Relaxed structures: Ti2V2Mn2FeCo

A uniaxial stress strained Ti2V2Mn2FeCo along [001]. Positive strain is tensile. The atoms and the rest of the lattice relaxed, so that the only stress is the imposed one.

Ti2V2Mn2FeCo (P4mm), -2% uniaxial strain along [001], spin-polarized, relaxed in PBEsol (VASP):
{"group": "P4mm", "cell": {"a": 4.092, "c": 5.652}, "sites": [["Co", "1a", 0, 0, 0.4957], ["Fe", "1b", 0.5, 0.5, 0.4916], ["Mn", "1a", 0, 0, 0.012], ["Mn", "1b", 0.5, 0.5, 0.0086], ["Ti", "2c", 0, 0.5, 0.7507], ["V", "2c", 0, 0.5, 0.2453]]}

Ti2V2Mn2FeCo (P4mm), -1% uniaxial strain along [001], spin-polarized, relaxed in PBEsol (VASP):
{"group": "P4mm", "cell": {"a": 4.082, "c": 5.71}, "sites": [["Co", "1a", 0, 0, 0.4951], ["Fe", "1b", 0.5, 0.5, 0.4911], ["Mn", "1a", 0, 0, 0.0124], ["Mn", "1b", 0.5, 0.5, 0.0092], ["Ti", "2c", 0, 0.5, 0.7511], ["V", "2c", 0, 0.5, 0.245]]}

Ti2V2Mn2FeCo (P4mm), +1% uniaxial strain along [001], spin-polarized, relaxed in PBEsol (VASP):
{"group": "P4mm", "cell": {"a": 4.061, "c": 5.826}, "sites": [["Co", "1a", 0, 0, 0.4938], ["Fe", "1b", 0.5, 0.5, 0.4901], ["Mn", "1a", 0, 0, 0.0134], ["Mn", "1b", 0.5, 0.5, 0.0103], ["Ti", "2c", 0, 0.5, 0.7519], ["V", "2c", 0, 0.5, 0.2443]]}

Ti2V2Mn2FeCo (P4mm), +2% uniaxial strain along [001], spin-polarized, relaxed in PBEsol (VASP):
{"group": "P4mm", "cell": {"a": 4.052, "c": 5.883}, "sites": [["Co", "1a", 0, 0, 0.493], ["Fe", "1b", 0.5, 0.5, 0.4895], ["Mn", "1a", 0, 0, 0.0139], ["Mn", "1b", 0.5, 0.5, 0.0109], ["Ti", "2c", 0, 0.5, 0.7523], ["V", "2c", 0, 0.5, 0.244]]}

Ti2V2Mn2FeCo (P4mm), +2% uniaxial strain along [001], other dimensions held, spin-polarized, relaxed in PBEsol (VASP):
{"group": "P4mm", "cell": {"a": 4.072, "c": 5.883}, "sites": [["Co", "1a", 0, 0, 0.493], ["Fe", "1b", 0.5, 0.5, 0.4895], ["Mn", "1a", 0, 0, 0.014], ["Mn", "1b", 0.5, 0.5, 0.0109], ["Ti", "2c", 0, 0.5, 0.7522], ["V", "2c", 0, 0.5, 0.244]]}
